Computed properties of MoWFe6 (C2/m)

MoWFe6 was modelled from MoCr3 (Cmcm) by replacing Cr by Fe, then making a 2 + 2 superlattice of Mo and W (001) planes ({110} on the underlying cubic axes).

Method
We optimised the atoms and lattice with plane-wave r2SCAN in VASP, keeping the symmetry. We then ran TM (VASP) on the result. For comparison we relaxed it with PBEsol (VASP) and the machine-learned potential PET-OMat-S.

Computing times, on virtual CPUs of a shared Intel Xeon server
Method | k-points | One run
r2SCAN (VASP) | 7×7×4 | not given
PBEsol (VASP) | 7×7×4 | not given
TM (VASP) | 7×7×4 | not given
PET-OMat-S | n/a | under 1 s on 1 CPU
PBEsol+DMFT (w2dynamics) | 8×8×4 | 21 min on 16 CPUs
One run is the wall time to compute the 16-atom cell from scratch, at fixed geometry with those k-points, plus any analysis of its bands, orbitals and charges, which differs between methods. DMFT's k-points and times are for primitive cells, which can have fewer atoms, and one run covers its bands and all the iterations of its loop.

r2SCAN tends to overstate a metal's moments. TM is Tao and Mo's meta-GGA, which comes from an expansion of the density matrix. The density of states is a broadened average over interpolated bands, and can be 20% or more from the value at the Fermi level itself. The spins were started parallel, and another order may lie lower.

Structure
{"space_group": "C2/m (No. 12)", "abc_angstrom": [8.29, 5.884, 8.256], "angles": [90, 90.24, 90], "sites": [["Fe", "4i", 0.3748, 0, 0.3757], ["Fe", "4i", 0.6237, 0, 0.1255], ["Fe", "8j", 0.1216, 0.2545, 0.3751], ["Fe", "8j", 0.3748, 0.2428, 0.1254], ["W", "4i", 0.1311, 0, 0.6254], ["Mo", "4i", 0.1265, 0, 0.1239]]}

Properties
Formation energy (eV/atom): PBEsol gives 0.062, PET-OMat-S gives 0.056
Spin moment per atom (μB): PBEsol gives 1.29, TM gives 1.45
Volume per atom (Å³): PBEsol gives 11.91, PET-OMat-S gives 12.43
Bulk modulus (GPa): PET-OMat-S gives 184
Density of states within 0.4 eV of E_F (states/eV per atom): PBEsol gives 0.98, TM gives 0.82

Dynamical mean-field theory (PBEsol+DMFT in w2dynamics; U = 6.6 eV and J = 0.82 eV on Fe d; U = 3.2 eV and J = 0.53 eV on Mo d) describes the paramagnet at 600 K. Such results depend on U and J. The paramagnet is a bad metal, in which d electrons of Fe scatter too strongly to form quasiparticles, so it has no mass enhancement. It has unscreened d moments of up to 2.1 μB.

Stability
At 0 K, PET-OMat-S finds no imaginary vibration in a supercell of 64 atoms. In r2SCAN it is unstable against its elements.